DyMn6Al6 (Immm)

The starting structure is Materials Project mp-1225398.

Method
VASP relaxed the atoms and the lattice in PBE, with PBE PAW potentials (Al, Mn_pv, Dy_3), a 520 eV cutoff, Gaussian smearing of 0.1 eV and 5×3×3 k-points along the computed cell's own vectors. The spins are collinear and spin–orbit coupling is left out, so no moment has an orbital part. An atom's moment is the part within a sphere round it, so the atoms' moments needn't add up to the cell's. In a test, such moments on V to Ni lay typically 0.2 to 0.4 μB from measured ordered moments. In a test, a search of spin orders like the one below ended with antiparallel spins for three in four known antiferromagnets, and with parallel ones for seven in eight ferromagnets.

Computing times, on virtual CPUs of a shared server
Method | k-points | Work | Runs | Total CPU time
PBE (VASP) | 5×3×3 | 1 cell of 26 atoms, relaxed | 11 | 43 h
A total includes any relaxation, mostly from another method's geometry, and further runs for band edges, spin states, other properties or references, whose cells and meshes can differ.

The 4f electrons of Dy are frozen in the core, as in Dy³⁺, so no computed moment includes theirs. By Hund's rules the free ion has 10 μB, from spin and orbit together, and a crystal's field can lower that. The PBE formation energy is against the pure elements, each relaxed by the same method, and has no fitted corrections. In a test on known compounds, such values lay typically 0.05 eV per atom from measured enthalpies, and over 0.18 in one case of ten. It doesn't show whether the crystal is stable against other compounds.

Results
Net spin moment of the 26-atom cell, without the 4f electrons of Dy: PBE gives 0.00 μB
Formation energy: PBE gives −0.250 eV/atom
Volume: PBE gives 14.55 Å³ per atom

In PBE the state given has antiparallel spins that cancel, and no gap or one of under 0.1 eV. Its spins started with sizes of 4 μB on Mn. The cell was doubled to hold this order. The crystal was first relaxed from a start with parallel spins, and two other patterns of signs were then tried at that geometry. The lower lay 2 meV per atom of Mn below the first state, so it was relaxed in its turn and is the one given. The first had antiparallel spins that don't cancel, with a net moment of 8.98 μB for this cell. So small a difference leaves the true order open. The relaxation kept the symmetry of the atoms and their starting spins. Any distortions of under 0.02 Å were then averaged out.

Structure
The crystal is orthorhombic (Immm). Its 26-atom cell in POSCAR format:
DyMn6Al6
1.0
-5.1151 0 0
0 0 8.5174
0 8.684 0
Al Mn Dy
12 12 2
Direct
0 0.6547 0
0 0.3453 0
0 0 0.3374
0 0 0.6626
0.5 0.1952 0
0 0.3048 0.5
0.5 0.1547 0.5
0.5 0.8453 0.5
0.5 0.5 0.8374
0.5 0.5 0.1626
0 0.6952 0.5
0.5 0.8048 0
0.75 0.25 0.25
0.25 0.25 0.25
0.75 0.25 0.75
0.75 0.75 0.25
0 0.5 0.2574
0.5 0 0.2426
0.25 0.75 0.75
0.75 0.75 0.75
0.25 0.75 0.25
0.25 0.25 0.75
0.5 0 0.7574
0 0.5 0.7426
0 0 0
0.5 0.5 0.5

Spin moments in μB, without the 4f electrons of Dy, in the same order of atoms:
PBE: 0.00 0.00 −0.03 0.03 0.00 0.00 0.00 0.00 0.03 −0.03 0.00 0.00 1.89 1.89 −1.89 1.89 −1.64 −1.64 −1.89 −1.89 1.89 −1.89 1.64 1.64 0.00 0.00